Relaxed structures: Ru2Cl3Br3

A uniaxial stress strained Ru2Cl3Br3 along [100]. Positive strain is tensile. Indices refer to the conventional cell of the ordered crystal (Amm2). On the hexagonal axes of the simpler crystal in which Cl and Br aren't told apart, [100] is of the type <0001>. The atoms and the rest of the lattice relaxed, so that the only stress is the imposed one.

Ru2Cl3Br3 (Amm2), +1% uniaxial strain along [100], relaxed in rev-vdW-DF2 (VASP):
{"group": "Amm2", "cell": {"a": 5.777, "b": 10.774, "c": 6.235}, "sites": [["Br", "2a", 0, 0, 0.3214], ["Br", "4e", 0.5, 0.1631, 0.1556], ["Cl", "2b", 0.5, 0, 0.6928], ["Cl", "4d", 0, 0.1515, 0.8419], ["Ru", "4c", 0.2486, 0, 0.9953]]}

Ru2Cl3Br3 (Amm2), +2% uniaxial strain along [100], relaxed in rev-vdW-DF2 (VASP):
{"group": "Amm2", "cell": {"a": 5.834, "b": 10.749, "c": 6.22}, "sites": [["Br", "2a", 0, 0, 0.3209], ["Br", "4e", 0.5, 0.1627, 0.1554], ["Cl", "2b", 0.5, 0, 0.6932], ["Cl", "4d", 0, 0.1514, 0.8422], ["Ru", "4c", 0.2485, 0, 0.9953]]}

Ru2Cl3Br3 (Amm2), +3% uniaxial strain along [100], relaxed in rev-vdW-DF2 (VASP):
{"group": "Amm2", "cell": {"a": 5.891, "b": 10.724, "c": 6.206}, "sites": [["Br", "2a", 0, 0, 0.3203], ["Br", "4e", 0.5, 0.1623, 0.1552], ["Cl", "2b", 0.5, 0, 0.6937], ["Cl", "4d", 0, 0.1512, 0.8425], ["Ru", "4c", 0.2483, 0, 0.9953]]}

Ru2Cl3Br3 (Amm2), +3% uniaxial strain along [100], other dimensions held, relaxed in rev-vdW-DF2 (VASP):
{"group": "Amm2", "cell": {"a": 5.891, "b": 10.804, "c": 6.253}, "sites": [["Br", "2a", 0, 0, 0.3182], ["Br", "4e", 0.5, 0.1613, 0.1541], ["Cl", "2b", 0.5, 0, 0.696], ["Cl", "4d", 0, 0.15, 0.8435], ["Ru", "4c", 0.2484, 0, 0.9954]]}
